Computed properties of K3Al2GaSb3H3 (Cm)

K3Al2GaSb3H3 was modelled from KAlSbH (R3m) by replacing 33.3% of the Al by Ga in an ordered pattern.

Structure relaxed by r2SCAN in our DFT code. Also run on that structure: the hybrid HSE06 (our DFT code). Relaxed separately: PBEsol (our DFT code) and the machine-learned potential MACE-MPA-0+D3(BJ).

Computing times, on virtual CPUs of a shared AMD EPYC server
Method | k-points | One run
r2SCAN (our DFT code) | 4×4×4 | 77 s on 1 CPU
PBEsol (our DFT code) | 4×4×4 | 46 s on 1 CPU
r2SCAN+D4 (our DFT code) | 4×4×4 | 46 s on 1 CPU
MVS (VASP) | 4×4×4 | not given
r2SCANh (VASP) | 2×2×2 | not given
HSE06 (our DFT code) | 2×2×2 | 36 s on 1 CPU
MACE-MPA-0+D3(BJ) | n/a | under 1 s on 1 CPU
One run is the wall time to compute the 12-atom cell from scratch, at fixed geometry with those k-points, plus any analysis of its bands, orbitals and charges, which differs between methods.

Spin-orbit coupling is left out of the properties listed below, though the crystal holds Sb.

Monoclinic, Cm (No. 8), with a = 7.527 Å, b = 13.038 Å, c = 6.830 Å, β = 111.6°
H 2a (0.607, 0, 0.819), 4b (0.106, 0.1663, 0.820)
Ga 2a (0.521, 0, 0.562)
Al 4b (0.020, 0.1666, 0.560)
K 2a (0.001, 0, 0.000), 4b (0.500, 0.1669, 0.000)
Sb 4b (0.305, 0.1659, 0.414), 2a (0.803, 0, 0.413)

K has 3 H at 2.75 to 2.77 Å; Al has 1 H at 1.66 and 3 Sb at 2.68 Å; Ga has 1 H at 1.63 and 3 Sb at 2.67 Å.

At 0 K, r2SCAN finds no imaginary vibration at the zone centre.

Property | r2SCAN | HSE06 | PBEsol | MACE-MPA-0+D3(BJ)
Band gap (eV) | 1.77 | 2.10 | 1.41 | n/a
Formation energy (eV/atom) | −0.438 | n/a | −0.322 | −0.359
Volume per atom (Å³) | 25.97 | n/a | 25.34 | 24.91
Mean static permittivity | 9.6 | n/a | 10.7 | n/a
Bulk modulus (GPa) | n/a | n/a | 27 | 27
Harmonic-mean electron mass (m_e) | 0.315 | n/a | 0.304 | n/a
Long-wavelength refractive index | 2.56 | n/a | 2.75 | n/a
Shear modulus (GPa) | n/a | n/a | 16 | 14
Debye temperature from elasticity (K) | n/a | n/a | 248 | 234

In r2SCAN the gap is indirect; the valence edge is mainly Sb p.